Relaxed structures: Hf3NbO8

In Hf3NbO8 at 4.5 GPa, every O atom was replaced by S or Se. Each began in the structure of Hf3NbO8, and the atoms and the lattice relaxed at 4.5 GPa within its symmetry.

Hf3NbO8 (Pm-3m), at 4.5 GPa, relaxed in r2SCAN (VASP):
{"group": "Pm-3m", "cell": {"a": 4.995}, "sites": [["Hf", "3c", 0, 0.5, 0.5], ["Nb", "1a", 0, 0, 0], ["O", "8g", 0.2496, 0.2496, 0.2496]]}

Hf3NbO8 (Pm-3m), at 4.5 GPa, relaxed in PBE (CP2K):
{"group": "Pm-3m", "cell": {"a": 5.021}, "sites": [["Hf", "3c", 0, 0.5, 0.5], ["Nb", "1a", 0, 0, 0], ["O", "8g", 0.2501, 0.2501, 0.2501]]}

Hf3NbS8 (Pm-3m), at 4.5 GPa, relaxed in r2SCAN (VASP):
{"group": "Pm-3m", "cell": {"a": 6.09}, "sites": [["Hf", "3c", 0, 0.5, 0.5], ["Nb", "1a", 0, 0, 0], ["S", "8g", 0.248, 0.248, 0.248]]}

Hf3NbS8 (Pm-3m), at 4.5 GPa, relaxed in PBEsol (GPAW):
{"group": "Pm-3m", "cell": {"a": 6.042}, "sites": [["Hf", "3c", 0, 0.5, 0.5], ["Nb", "1a", 0, 0, 0], ["S", "8g", 0.247, 0.247, 0.247]]}

Hf3NbS8 (Pm-3m), at 4.5 GPa, relaxed in PBE (CP2K):
{"group": "Pm-3m", "cell": {"a": 6.106}, "sites": [["Hf", "3c", 0, 0.5, 0.5], ["Nb", "1a", 0, 0, 0], ["S", "8g", 0.248, 0.248, 0.248]]}

Hf3NbSe8 (Pm-3m), at 4.5 GPa, relaxed in r2SCAN (VASP):
{"group": "Pm-3m", "cell": {"a": 6.399}, "sites": [["Hf", "3c", 0, 0.5, 0.5], ["Nb", "1a", 0, 0, 0], ["Se", "8g", 0.2481, 0.2481, 0.2481]]}

Hf3NbSe8 (Pm-3m), at 4.5 GPa, relaxed in PBE (CP2K):
{"group": "Pm-3m", "cell": {"a": 6.428}, "sites": [["Hf", "3c", 0, 0.5, 0.5], ["Nb", "1a", 0, 0, 0], ["Se", "8g", 0.248, 0.248, 0.248]]}
